MgCu3 (R-3m)

The starting structure is that of Cu (Fm-3m), with 1/4 of the Cu replaced by Mg in one ordered arrangement.

VASP relaxed the cell in PBEsol, with PBE PAW potentials (Mg, Cu), a 500 eV cutoff, Gaussian smearing of 0.1 eV. A copy was also relaxed with the machine-learned potential PET-OMAD-S.

Computing times, on virtual CPUs of a shared server
Method | k-points | One run
PBEsol (VASP) | 16×16×16 | 4.1 min on 1 CPU
PET-OMAD-S | n/a | under 1 s on 1 CPU
One run is the wall time to compute the 4-atom cell from scratch, at fixed geometry with those k-points, plus any analysis of its bands, orbitals and charges, which differs between methods.

The density of states is a broadened average over interpolated bands, and can be 20% or more from the value at the Fermi level itself. The Fermi velocity is from interpolated bands, which at times puts it 10 to 20% too low.

{"space_group": "R-3m (No. 166, hexagonal axes)", "abc_angstrom": [2.698, 2.698, 25.051], "angles": [90, 90, 120], "sites": [["Mg", "3b", 0, 0, 0.5], ["Cu", "3a", 0, 0, 0], ["Cu", "6c", 0, 0, 0.2548]]}

Property | Method and value
Formation energy (eV/atom) | PBEsol gives 0.126, PET-OMAD-S gives 0.121
Volume per atom (Å³) | PBEsol gives 13.16, PET-OMAD-S gives 13.17
Bulk modulus (GPa) | PET-OMAD-S gives 101
Density of states at E_F (states/eV per atom) | PBEsol gives 0.30
Mean Fermi velocity (10⁵ m/s) | PBEsol gives 9.9

It has no band gap in PBEsol, and the states at the Fermi level are mainly Cu d and Cu p. The force field EAM disagrees on the volume per atom, giving 14.87 Å³.

At 0 K, PET-OMAD-S finds no imaginary vibration in a supercell of 64 atoms. In PBEsol it is unstable against its elements.